Computed properties of Ca2LiAs (Amm2)

This crystal was modelled from Ca2ZnAs (Amm2) by replacing Zn by Li.

Structure relaxed by r2SCAN in our DFT code. Relaxed separately: PBEsol (our DFT code) and the machine-learned potential PET-MAD-S 1.6.

Computing times, on virtual CPUs of a shared AMD EPYC server
Method | k-points | One run
r2SCAN (our DFT code) | 10×10×10 | 92 s on 1 CPU
PBEsol (our DFT code) | 10×10×10 | 62 s on 1 CPU
r2SCAN-L (VASP) | 10×10×10 | not given
LAK (VASP) | 10×10×10 | not given
HSE06 (our DFT code) | 10×10×10 | 74 s on 8 CPUs
PET-MAD-S 1.6 | n/a | under 1 s on 1 CPU
One run is the wall time to compute the 4-atom cell from scratch, at fixed geometry with those k-points, plus any analysis of its bands, orbitals and charges, which differs between methods.

The crystal is orthorhombic (Amm2). Its primitive cell in JSON:
{"lattice_angstrom": [[4.3344, 0.0, 0.0], [0.0, 2.1152, 5.6258], [0.0, -2.1152, 5.6258]], "species": ["Ca", "Ca", "Li", "As"], "fractional": [[0.0, 0.9961, 0.9961], [0.5, 0.7135, 0.7135], [0.0, 0.3075, 0.3075], [0.5, 0.4312, 0.4312]]}

At 0 K, PBEsol finds no imaginary vibration at the zone centre.

Property | Method and value
Formation energy (eV/atom) | r2SCAN gives −0.801, PBEsol gives −0.698, PET-MAD-S 1.6 gives −0.814
Volume per atom (Å³) | r2SCAN gives 25.79, PBEsol gives 25.03, PET-MAD-S 1.6 gives 25.62
Bulk modulus (GPa) | PBEsol gives 36, PET-MAD-S 1.6 gives 38
Shear modulus (GPa) | PBEsol gives 24, PET-MAD-S 1.6 gives 28
Debye temperature from elasticity (K) | PBEsol gives 336, PET-MAD-S 1.6 gives 367
Highest TO phonon at Γ (cm⁻¹) | PBEsol gives 390, PET-MAD-S 1.6 gives 381

It has no band gap in r2SCAN.